Magnetic moments of K2NaCr3F12 (R-3m)

The starting structure is that of Cs2LiV3F12 (R-3m), with V replaced by Cr, Li replaced by Na, and Cs replaced by K.

VASP relaxed the atoms and the lattice in PBE+U, with PBE PAW potentials (F, Na_pv, K_sv, Cr_pv), a 520 eV cutoff, Gaussian smearing of 0.05 eV, U = 3.7 eV on Cr d and 4×4×4 k-points along the computed cell's own vectors. r2SCAN was run once at that geometry, with no U, from the same starting spins. Its potential for Cr has the 3p shell in the core. The spins are collinear and spin–orbit coupling is left out, so no moment has an orbital part. An atom's moment is the part within a sphere round it, so the atoms' moments needn't add up to the cell's. In a test, such moments on V to Ni lay typically 0.2 to 0.4 μB from measured ordered moments. In a test, a search of spin orders like the one below ended with antiparallel spins for three in four known antiferromagnets, and with parallel ones for seven in eight ferromagnets.

Computing times, on virtual CPUs of a shared Intel Xeon server
Method | k-points | Work | Runs | Total CPU time
PBE+U (VASP) | 4×4×4 | 1 cell of 18 atoms, relaxed | 5 | 1.8 h
r2SCAN (VASP) | 4×4×4 | 1 cell of 18 atoms, fixed geometry | 1 | 70 min
A total includes any relaxation, mostly from another method's geometry, and further runs for band edges, spin states, other properties or references, whose cells and meshes can differ.

The PBE+U formation energy is against the pure elements, each relaxed by the same method but with no U on Cr. It includes the fitted corrections of Wang et al. (2021) that the Materials Project uses: −0.462 eV for each F and −1.999 eV for each Cr. In a test on known compounds, such values lay typically 0.05 eV per atom from measured enthalpies, and over 0.18 in one case of ten. It doesn't show whether the crystal is stable against other compounds.

The crystal is trigonal (R-3m). Its 18-atom cell in POSCAR format:
K2NaCr3F12
1.0
3.7372 2.1577 5.9953
-3.7372 2.1577 5.9953
0 -4.3153 5.9953
F Na K Cr
12 1 2 3
Direct
0.9098 0.2952 0.2952
0.3923 0.8944 0.8944
0.2952 0.2952 0.9098
0.8944 0.8944 0.3923
0.8944 0.3923 0.8944
0.2952 0.9098 0.2952
0.0902 0.7048 0.7048
0.6077 0.1056 0.1056
0.7048 0.7048 0.0902
0.1056 0.1056 0.6077
0.1056 0.6077 0.1056
0.7048 0.0902 0.7048
0 0 0
0.3625 0.3625 0.3625
0.6375 0.6375 0.6375
0.5 0 0
0 0 0.5
0 0.5 0

Spin moments in μB, in the same order of atoms:
PBE+U: 0.00 0.01 0.00 0.01 −0.01 0.00 0.00 0.01 0.00 0.01 −0.01 0.00 0.00 0.00 0.00 2.90 2.90 −2.89
r2SCAN: 0.00 0.02 0.00 0.02 −0.02 0.01 0.00 0.02 0.00 0.02 −0.02 0.01 0.00 0.00 0.00 2.85 2.85 −2.84

Net spin moment of the 18-atom cell: PBE+U gives 3.00 μB, r2SCAN gives 3.00 μB
Formation energy: PBE+U gives −3.086 eV/atom
Volume: PBE+U gives 16.11 Å³ per atom

In PBE+U the state given has antiparallel spins that don't cancel, and a gap at the computed k-points. Its spins started with sizes of 4 μB on Cr. The crystal was first relaxed from a start with parallel spins, and one other pattern of signs was then tried at that geometry. That lay 1 meV per atom of Cr below the first state, so it was relaxed in its turn and is the one given. The first had parallel spins, with a net moment of 9.00 μB for this cell. So small a difference leaves the true order open. The relaxation kept the symmetry of the atoms and their starting spins. Any distortions of under 0.02 Å were then averaged out.